Relaxed structures: Hf2TiMo3N6

One point defect at a time was put into Hf2TiMo3N6: N vacancy (site 1 of 2); Ti-on-Mo antisite (site 2 of 3). The perfect cell has 36 atoms. Its lattice was held, and the atoms relaxed.

Hf2TiMo3N6 (P1), relaxed in r2SCAN:
36
Lattice="-2.5337 1.4629 5.6956 5.0675 -2.9257 5.6956 7.6012 4.3886 0" pbc="T T T"
Hf 5.067 2.926 0.034
Hf 0 0 2.822
Ti 2.533 1.463 2.845
Mo 2.534 -1.463 2.858
Mo 5.068 2.926 2.858
N 4.236 -1.482 4.257
N 1.699 0.021 4.257
N 6.767 0.021 4.257
N -0.867 1.461 4.256
N 4.2 1.461 4.256
N 9.268 1.461 4.256
N 1.702 2.907 4.257
N 6.769 2.907 4.257
N 4.233 4.409 4.257
Hf 0 0 5.73
Hf 5.067 0 5.73
Mo 2.536 1.464 5.664
Mo 7.603 1.464 5.664
Mo 5.066 2.925 5.688
Mo 10.134 2.925 5.688
N 5.954 -1.455 7.143
N 3.364 -0.041 7.142
N 8.431 -0.041 7.142
N 0.817 1.496 7.142
N 5.884 1.496 7.142
N 10.952 1.496 7.142
N 3.42 2.933 7.143
N 8.488 2.933 7.143
N 5.898 4.348 7.142
Ti 2.533 -1.463 8.54
Hf 2.534 1.463 8.517
Hf 7.601 1.463 8.517
Ti 5.067 2.925 8.54
Mo 5.068 0 8.553
Mo 2.536 -1.462 11.359
Mo 5.066 -0.001 11.384

Hf2TiMo3N6 (P1), relaxed in PBEsol:
36
Lattice="-2.5113 1.4499 5.6839 5.0225 -2.8998 5.6839 7.5338 4.3496 0" pbc="T T T"
Hf 5.022 2.9 0.027
Mo 2.511 -1.45 2.848
Hf 0 0 2.82
Ti 2.511 1.45 2.839
Mo 5.023 2.9 2.848
N 4.182 -1.478 4.252
N 1.701 0.012 4.252
N 6.723 0.012 4.252
N -0.86 1.467 4.252
N 4.162 1.467 4.252
N 9.185 1.467 4.252
N 1.671 2.871 4.252
N 6.693 2.871 4.252
N 4.212 4.361 4.252
Mo 2.511 -1.45 5.682
Hf 0 0 5.711
Hf 5.022 0 5.711
Mo 2.512 1.45 5.656
Mo 7.534 1.45 5.656
Mo 5.022 2.899 5.682
N 5.903 -1.444 7.123
N 3.332 -0.041 7.122
N 8.355 -0.041 7.122
N 0.81 1.485 7.122
N 5.832 1.485 7.122
N 10.855 1.485 7.122
N 3.392 2.906 7.123
N 8.414 2.906 7.123
N 5.843 4.309 7.122
Ti 2.511 -1.45 8.523
Mo 5.023 0 8.532
Hf 2.511 1.45 8.504
Hf 7.534 1.45 8.504
Ti 5.022 2.9 8.523
Mo 2.512 -1.45 11.34
Mo 5.022 0 11.366

A neutral N vacancy (site 1 of 2) in Hf2TiMo3N6 (P1), 36-atom cell, relaxed in r2SCAN:
35
Lattice="-2.5337 1.4629 5.6956 5.0675 -2.9257 5.6956 7.6012 4.3886 0" pbc="T T T"
Hf 5.088 2.929 0.053
Hf 7.604 4.384 2.825
Ti 2.54 1.467 2.854
Mo 5.046 2.941 2.861
Mo 10.146 2.907 2.874
N 6.781 0.037 4.245
N -0.865 1.454 4.243
N 6.796 2.886 4.246
N 4.254 -1.481 4.252
N 1.715 -0.018 4.26
N 4.191 1.465 4.262
N 1.694 2.962 4.275
N 4.209 4.431 4.265
Mo 2.599 -1.43 5.714
Hf 0.005 -0.003 5.733
Hf 5.068 -0.007 5.726
Mo 2.51 1.465 5.67
Mo 7.54 1.469 5.677
Mo 0 2.908 5.69
Mo 5.106 2.928 5.683
N 5.955 -1.457 7.148
N 8.419 -0.036 7.133
N 5.881 1.492 7.13
N 10.965 1.498 7.144
N 3.409 2.93 7.124
N 8.494 2.916 7.112
N 3.365 -0.027 7.159
N 0.812 1.493 7.157
N 5.908 4.333 7.163
Hf 7.616 1.434 8.487
Hf 2.517 1.46 8.522
Ti 4.999 2.894 8.487
Ti 10.115 2.913 8.544
Mo 5.082 0.026 8.554
Mo 2.534 -1.453 11.361

A neutral N vacancy (site 1 of 2) in Hf2TiMo3N6 (P1), 36-atom cell, relaxed in PBEsol:
35
Lattice="-2.5113 1.4499 5.6839 5.0225 -2.8998 5.6839 7.5338 4.3496 0" pbc="T T T"
Hf 5.037 2.9 0.042
Ti 2.513 1.446 2.848
Hf 7.539 4.346 2.823
Mo 2.533 -1.442 2.851
Mo 5.01 2.913 2.851
N 6.736 0.028 4.242
N -0.857 1.459 4.247
N 6.717 2.85 4.247
N 4.189 -1.476 4.252
N 1.719 -0.026 4.256
N 4.155 1.472 4.254
N 1.666 2.916 4.26
N 4.188 4.382 4.254
Mo 2.565 -1.418 5.709
Hf 5.023 -0.003 5.708
Mo 7.479 1.448 5.677
Mo 2.501 1.455 5.659
Mo 0 2.896 5.682
Mo 5.045 2.905 5.677
Hf 7.54 4.339 5.71
N 5.904 -1.445 7.124
N 3.33 -0.029 7.131
N 8.345 -0.037 7.122
N 0.808 1.483 7.122
N 5.828 1.485 7.118
N 10.867 1.485 7.124
N 3.38 2.906 7.109
N 8.419 2.888 7.1
N 5.855 4.296 7.139
Mo 5.029 0.012 8.534
Hf 2.497 1.448 8.509
Hf 7.545 1.422 8.48
Ti 4.953 2.878 8.479
Ti 10.033 2.894 8.528
Mo 2.512 -1.448 11.341

A neutral Ti-on-Mo antisite (site 2 of 3) in Hf2TiMo3N6 (P1), 36-atom cell, relaxed in r2SCAN:
36
Lattice="-2.5337 1.4629 5.6956 5.0675 -2.9257 5.6956 7.6012 4.3886 0" pbc="T T T"
Mo 2.525 1.457 0.009
Hf 7.593 4.361 2.813
Ti 2.543 1.476 2.862
Mo 5.076 2.929 2.888
N 4.214 -1.466 4.235
N 1.698 -0.003 4.235
N -0.863 1.467 4.247
N 9.285 1.47 4.246
N 6.773 0.021 4.262
N 4.201 1.468 4.3
N 1.694 2.908 4.27
N 6.767 2.898 4.296
N 4.237 4.406 4.3
Mo 5.082 -2.858 5.663
Mo 2.53 -1.454 5.689
Hf 0.023 0.016 5.723
Hf 5.064 -0.027 5.731
Hf 10.115 0.013 5.74
Mo 2.479 1.423 5.669
Mo 7.656 1.431 5.657
Ti 5.071 2.925 5.692
N 3.359 -0.034 7.142
N 5.888 1.499 7.089
N 10.953 1.501 7.135
N 3.426 2.93 7.091
N 8.486 2.929 7.13
N 5.895 4.345 7.086
N 5.961 -1.455 7.171
N 8.427 -0.05 7.162
N 0.809 1.502 7.166
Hf 2.549 1.484 8.513
Hf 7.592 1.466 8.514
Ti 5.061 2.928 8.508
Mo 7.598 4.37 8.546
Mo 5.067 0.014 8.556
Ti 10.129 2.91 8.554

A neutral Ti-on-Mo antisite (site 2 of 3) in Hf2TiMo3N6 (P1), 36-atom cell, relaxed in PBEsol:
36
Lattice="-2.5113 1.4499 5.6839 5.0225 -2.8998 5.6839 7.5338 4.3496 0" pbc="T T T"
Mo 2.509 1.448 0.008
Hf 5.014 2.904 0.035
Hf 7.528 4.335 2.816
Ti 2.519 1.455 2.851
Mo 5.023 2.904 2.875
N 4.167 -1.467 4.244
N 1.699 -0.006 4.245
N 9.2 1.474 4.245
N 6.728 0.009 4.252
N -0.858 1.471 4.251
N 4.159 1.471 4.279
N 1.666 2.873 4.258
N 6.693 2.862 4.274
N 4.217 4.363 4.279
Mo 7.57 1.432 5.647
Mo 5.024 -2.859 5.656
Mo 2.509 -1.447 5.684
Hf 0.007 0.006 5.709
Hf 5.024 -0.01 5.712
Mo 2.477 1.427 5.657
Ti 5.024 2.899 5.683
N 5.908 -1.444 7.134
N 3.332 -0.038 7.12
N 8.352 -0.048 7.132
N 0.805 1.488 7.131
N 5.837 1.485 7.09
N 10.853 1.486 7.122
N 3.393 2.904 7.093
N 8.414 2.906 7.116
N 5.841 4.31 7.089
Mo 5.02 0.001 8.535
Hf 2.522 1.461 8.5
Hf 7.528 1.452 8.5
Ti 5.017 2.905 8.495
Ti 10.043 2.891 8.535
Mo 7.536 4.345 8.531
